Computed properties of NbPt3S4Se4 (P-6m2)

NbPt3S4Se4 was derived from NbMo3S4Se4 (P-6m2; itself made from MoS2 by substitution) by replacing Mo by Pt.

How was it computed?
The geometry is from r2SCAN+D3(BJ) (VASP, 450 eV cutoff) under symmetry constraints. Single-point runs followed with the hybrid HSE06+D3(BJ) (VASP).

Computing times, on virtual CPUs of a shared Intel Xeon server
Method | k-points | One run
r2SCAN+D3(BJ) (VASP) | 12×12×2 | not given
r2SCAN+D3(BJ) (GPAW) | 12×12×2 | 3 min on 8 CPUs
v2-sregTM (VASP) | 12×12×2 | not given
LAK (VASP) | 12×12×2 | not given
HSE06+D3(BJ) (VASP) | 12×12×2 | not given
One run is the wall time to compute the 12-atom cell from scratch, at fixed geometry with those k-points, plus any analysis of its bands, orbitals and charges, which differs between methods. HSE06+D3(BJ) (VASP) takes its exact exchange from every second k-point along each axis.

A machine-learned potential finds that this structure, once disturbed, distorts and gains at least 170 meV per atom. The formation energy's elemental references include the S8 molecule. HSE06+D3(BJ) tends to make a metal's bands too wide and its moments too large, so a GGA is often nearer to measurement. The density of states is a broadened average over interpolated bands, and can be 20% or more from the value at the Fermi level itself.

Where are the atoms?
The crystal is hexagonal (P-6m2). Its primitive cell in extended XYZ format, in Å:
12
Lattice="3.4695 0 0 -1.7348 3.0047 0 0 0 23.0636" pbc="T T T"
S 1.735 1.002 3.969
S 0 2.003 1.391
S 0 2.003 21.673
S 1.735 1.002 19.095
Se 1.735 1.002 6.898
Se 1.735 1.002 16.165
Se 0 2.003 13.185
Se 0 2.003 9.878
Nb 1.735 1.002 11.532
Pt 1.735 1.002 0
Pt 0 2.003 5.295
Pt 0 2.003 17.769

What does the calculation predict?
Property | r2SCAN+D3(BJ) | HSE06+D3(BJ)
Formation energy (eV/atom) | −0.188 | n/a
Volume per atom (Å³) | 20.04 | n/a
Density of states within 0.4 eV of E_F (states/eV per atom) | 0.58 | 0.43

It has no band gap in r2SCAN+D3(BJ), and the states at the Fermi level are mainly Pt d, Nb d and S p. It has none in HSE06+D3(BJ) either. The tight-binding model GFN1-xTB has no result, as its cell changes shape by over a third as it relaxes.